Relaxed structures: BaScSiF

Biaxial strain was applied to BaScSiF in the (100) plane. Positive strain is tensile. Indices refer to the conventional cell of the ordered crystal (P4/nmm). The atoms and the rest of the lattice relaxed, so that the only stress is the imposed one.

BaScSiF (P4/nmm), relaxed in HSE06:
{"group": "P4/nmm", "origin": 2, "cell": {"a": 4.638, "c": 9.374}, "sites": [["Ba", "2c", 0.25, 0.25, 0.6456], ["F", "2b", 0.25, 0.75, 0.5], ["Sc", "2a", 0.25, 0.75, 0], ["Si", "2c", 0.25, 0.25, 0.1484]]}

BaScSiF (P4/nmm), relaxed in HISS:
{"group": "P4/nmm", "origin": 2, "cell": {"a": 4.629, "c": 9.366}, "sites": [["Ba", "2c", 0.25, 0.25, 0.6451], ["F", "2b", 0.25, 0.75, 0.5], ["Sc", "2a", 0.25, 0.75, 0], ["Si", "2c", 0.25, 0.25, 0.1486]]}

BaScSiF (P4/nmm), -1.5% biaxial strain in the (100) plane, relaxed in HSE06:
{"group": "Pmmn", "origin": 2, "cell": {"a": 4.569, "b": 4.677, "c": 9.233}, "sites": [["Ba", "2b", 0.25, 0.75, 0.3543], ["F", "2a", 0.25, 0.25, 0.499], ["Sc", "2a", 0.25, 0.25, 0.9974], ["Si", "2b", 0.25, 0.75, 0.8496]]}

BaScSiF (P4/nmm), -1.5% biaxial strain in the (100) plane, relaxed in PBEsol:
{"group": "Pmmn", "origin": 2, "cell": {"a": 4.539, "b": 4.652, "c": 8.999}, "sites": [["Ba", "2b", 0.25, 0.75, 0.3549], ["F", "2a", 0.25, 0.25, 0.4985], ["Sc", "2a", 0.25, 0.25, 0.9968], ["Si", "2b", 0.25, 0.75, 0.8463]]}

BaScSiF (P4/nmm), -1.5% biaxial strain in the (100) plane, relaxed in r2SCAN:
{"group": "Pmmn", "origin": 2, "cell": {"a": 4.577, "b": 4.687, "c": 9.192}, "sites": [["Ba", "2b", 0.25, 0.75, 0.3558], ["F", "2a", 0.25, 0.25, 0.4986], ["Sc", "2a", 0.25, 0.25, 0.9972], ["Si", "2b", 0.25, 0.75, 0.8487]]}

BaScSiF (P4/nmm), -1.5% biaxial strain in the (100) plane, relaxed in HISS:
{"group": "Pmmn", "origin": 2, "cell": {"a": 4.56, "b": 4.666, "c": 9.226}, "sites": [["Ba", "2b", 0.25, 0.75, 0.3548], ["F", "2a", 0.25, 0.25, 0.4988], ["Sc", "2a", 0.25, 0.25, 0.9974], ["Si", "2b", 0.25, 0.75, 0.8494]]}

BaScSiF (P4/nmm), -0.75% biaxial strain in the (100) plane, relaxed in HSE06:
{"group": "Pmmn", "origin": 2, "cell": {"a": 4.603, "b": 4.657, "c": 9.303}, "sites": [["Ba", "2b", 0.25, 0.75, 0.3543], ["F", "2a", 0.25, 0.25, 0.4995], ["Sc", "2a", 0.25, 0.25, 0.9987], ["Si", "2b", 0.25, 0.75, 0.8506]]}

BaScSiF (P4/nmm), -0.75% biaxial strain in the (100) plane, relaxed in PBEsol:
{"group": "Pmmn", "origin": 2, "cell": {"a": 4.573, "b": 4.63, "c": 9.067}, "sites": [["Ba", "2b", 0.25, 0.75, 0.355], ["F", "2a", 0.25, 0.25, 0.4993], ["Sc", "2a", 0.25, 0.25, 0.9984], ["Si", "2b", 0.25, 0.75, 0.8473]]}

BaScSiF (P4/nmm), -0.75% biaxial strain in the (100) plane, relaxed in r2SCAN:
{"group": "Pmmn", "origin": 2, "cell": {"a": 4.612, "b": 4.667, "c": 9.262}, "sites": [["Ba", "2b", 0.25, 0.75, 0.3558], ["F", "2a", 0.25, 0.25, 0.4994], ["Sc", "2a", 0.25, 0.25, 0.9987], ["Si", "2b", 0.25, 0.75, 0.8497]]}

BaScSiF (P4/nmm), -0.75% biaxial strain in the (100) plane, relaxed in HISS:
{"group": "Pmmn", "origin": 2, "cell": {"a": 4.595, "b": 4.648, "c": 9.296}, "sites": [["Ba", "2b", 0.25, 0.75, 0.3549], ["F", "2a", 0.25, 0.25, 0.4995], ["Sc", "2a", 0.25, 0.25, 0.9987], ["Si", "2b", 0.25, 0.75, 0.8504]]}

BaScSiF (P4/nmm), +0.75% biaxial strain in the (100) plane, relaxed in HSE06:
{"group": "Pmmn", "origin": 2, "cell": {"a": 4.619, "b": 4.673, "c": 9.444}, "sites": [["Ba", "2b", 0.25, 0.75, 0.3544], ["F", "2a", 0.25, 0.25, 0.4997], ["Sc", "2a", 0.25, 0.25, 0.9987], ["Si", "2b", 0.25, 0.75, 0.8525]]}

BaScSiF (P4/nmm), +0.75% biaxial strain in the (100) plane, relaxed in PBEsol:
{"group": "Pmmn", "origin": 2, "cell": {"a": 4.586, "b": 4.642, "c": 9.204}, "sites": [["Ba", "2b", 0.25, 0.75, 0.3551], ["F", "2a", 0.25, 0.25, 0.4994], ["Sc", "2a", 0.25, 0.25, 0.9985], ["Si", "2b", 0.25, 0.75, 0.8492]]}

BaScSiF (P4/nmm), +0.75% biaxial strain in the (100) plane, relaxed in r2SCAN:
{"group": "Pmmn", "origin": 2, "cell": {"a": 4.627, "b": 4.682, "c": 9.402}, "sites": [["Ba", "2b", 0.25, 0.75, 0.356], ["F", "2a", 0.25, 0.25, 0.4995], ["Sc", "2a", 0.25, 0.25, 0.9987], ["Si", "2b", 0.25, 0.75, 0.8516]]}

BaScSiF (P4/nmm), +0.75% biaxial strain in the (100) plane, relaxed in HISS:
{"group": "Pmmn", "origin": 2, "cell": {"a": 4.611, "b": 4.664, "c": 9.437}, "sites": [["Ba", "2b", 0.25, 0.75, 0.355], ["F", "2a", 0.25, 0.25, 0.4996], ["Sc", "2a", 0.25, 0.25, 0.9988], ["Si", "2b", 0.25, 0.75, 0.8524]]}

BaScSiF (P4/nmm), +1.5% biaxial strain in the (100) plane, relaxed in HSE06:
{"group": "Pmmn", "origin": 2, "cell": {"a": 4.601, "b": 4.708, "c": 9.514}, "sites": [["Ba", "2b", 0.25, 0.75, 0.3545], ["F", "2a", 0.25, 0.25, 0.4995], ["Sc", "2a", 0.25, 0.25, 0.9975], ["Si", "2b", 0.25, 0.75, 0.8535]]}

BaScSiF (P4/nmm), +1.5% biaxial strain in the (100) plane, relaxed in PBEsol:
{"group": "Pmmn", "origin": 2, "cell": {"a": 4.565, "b": 4.677, "c": 9.273}, "sites": [["Ba", "2b", 0.25, 0.75, 0.3551], ["F", "2a", 0.25, 0.25, 0.499], ["Sc", "2a", 0.25, 0.25, 0.997], ["Si", "2b", 0.25, 0.75, 0.8501]]}

BaScSiF (P4/nmm), +1.5% biaxial strain in the (100) plane, relaxed in r2SCAN:
{"group": "Pmmn", "origin": 2, "cell": {"a": 4.607, "b": 4.717, "c": 9.472}, "sites": [["Ba", "2b", 0.25, 0.75, 0.3561], ["F", "2a", 0.25, 0.25, 0.4991], ["Sc", "2a", 0.25, 0.25, 0.9974], ["Si", "2b", 0.25, 0.75, 0.8525]]}

BaScSiF (P4/nmm), +1.5% biaxial strain in the (100) plane, relaxed in HISS:
{"group": "Pmmn", "origin": 2, "cell": {"a": 4.594, "b": 4.699, "c": 9.507}, "sites": [["Ba", "2b", 0.25, 0.75, 0.3551], ["F", "2a", 0.25, 0.25, 0.4994], ["Sc", "2a", 0.25, 0.25, 0.9976], ["Si", "2b", 0.25, 0.75, 0.8534]]}

BaScSiF (P4/nmm), +1.5% biaxial strain in the (100) plane, other dimensions held, relaxed in HSE06:
{"group": "Pmmn", "origin": 2, "cell": {"a": 4.638, "b": 4.708, "c": 9.514}, "sites": [["Ba", "2b", 0.25, 0.75, 0.3549], ["F", "2a", 0.25, 0.25, 0.4998], ["Sc", "2a", 0.25, 0.25, 0.9984], ["Si", "2b", 0.25, 0.75, 0.8545]]}

BaScSiF (P4/nmm), +1.5% biaxial strain in the (100) plane, other dimensions held, relaxed in PBEsol:
{"group": "Pmmn", "origin": 2, "cell": {"a": 4.608, "b": 4.677, "c": 9.273}, "sites": [["Ba", "2b", 0.25, 0.75, 0.3556], ["F", "2a", 0.25, 0.25, 0.4995], ["Sc", "2a", 0.25, 0.25, 0.9982], ["Si", "2b", 0.25, 0.75, 0.8513]]}

BaScSiF (P4/nmm), +1.5% biaxial strain in the (100) plane, other dimensions held, relaxed in r2SCAN:
{"group": "Pmmn", "origin": 2, "cell": {"a": 4.647, "b": 4.717, "c": 9.472}, "sites": [["Ba", "2b", 0.25, 0.75, 0.3565], ["F", "2a", 0.25, 0.25, 0.4995], ["Sc", "2a", 0.25, 0.25, 0.9984], ["Si", "2b", 0.25, 0.75, 0.8536]]}

BaScSiF (P4/nmm), +1.5% biaxial strain in the (100) plane, other dimensions held, relaxed in HISS:
{"group": "Pmmn", "origin": 2, "cell": {"a": 4.629, "b": 4.699, "c": 9.507}, "sites": [["Ba", "2b", 0.25, 0.75, 0.3555], ["F", "2a", 0.25, 0.25, 0.4997], ["Sc", "2a", 0.25, 0.25, 0.9984], ["Si", "2b", 0.25, 0.75, 0.8543]]}
